Pt3S (Cmcm)

Pt3S was derived from Pd3S (Cmcm) by replacing Pd by Pt.

Method
Our DFT code relaxed the cell in PBEsol, with our DFT code's soft PAW datasets, plane waves to 420 eV, Gaussian smearing of 0.1 eV. A copy was also relaxed with the hybrid HSE06 (our DFT code) and the machine-learned potential MACE-MPA-0.

Computing times, on virtual CPUs of a shared AMD EPYC server
Method | k-points | One run
PBEsol (our DFT code) | 9×9×6 | 49 s on 1 CPU
r2SCAN (our DFT code) | 9×9×6 | 42 s on 1 CPU
HSE06 (our DFT code) | 7×7×5 | 48 s on 6 CPUs
MACE-MPA-0 | n/a | under 1 s on 1 CPU
One run is the wall time to compute the 8-atom cell from scratch, at fixed geometry with those k-points, plus any analysis of its bands, orbitals and charges, which differs between methods.

A machine-learned potential finds that this structure, once disturbed, distorts and gains at least 62 meV per atom. The formation energy's elemental references include the S8 molecule. HSE06 tends to make a metal's bands too wide and its moments too large, so a GGA is often nearer to measurement. The density of states is a broadened average over interpolated bands, and can be 20% or more from the value at the Fermi level itself.

Structure
The crystal is orthorhombic (Cmcm). Its primitive cell in JSON:
{"lattice_angstrom": [[3.6934, -2.5876, 0.0], [3.6934, 2.5876, 0.0], [0.0, 0.0, 6.6436]], "species": ["S", "S", "Pt", "Pt", "Pt", "Pt", "Pt", "Pt"], "fractional": [[0.3072, 0.6928, 0.25], [0.6928, 0.3072, 0.75], [0.0, 0.0, 0.0], [0.0, 0.0, 0.5], [0.8514, 0.5264, 0.25], [0.1486, 0.4736, 0.75], [0.5264, 0.8514, 0.75], [0.4736, 0.1486, 0.25]]}

Properties
Method | Formation energy (eV/atom) | Volume per atom (Å³) | Density of states at E_F (states/eV per atom) | Highest phonon at Γ (cm⁻¹)
PBEsol | −0.001 | 15.87 | 0.64 | 384
HSE06 | −0.106 | 16.08 | 0.38 | 397
MACE-MPA-0 | −0.012 | 16.54 | n/a | 252

It has no band gap in PBEsol, and the states at the Fermi level are mainly Pt d. It has none in HSE06 either.

Stability
At 0 K, PBEsol finds it unstable against strain, though PBEsol in the program VASP finds no imaginary vibration at the zone centre.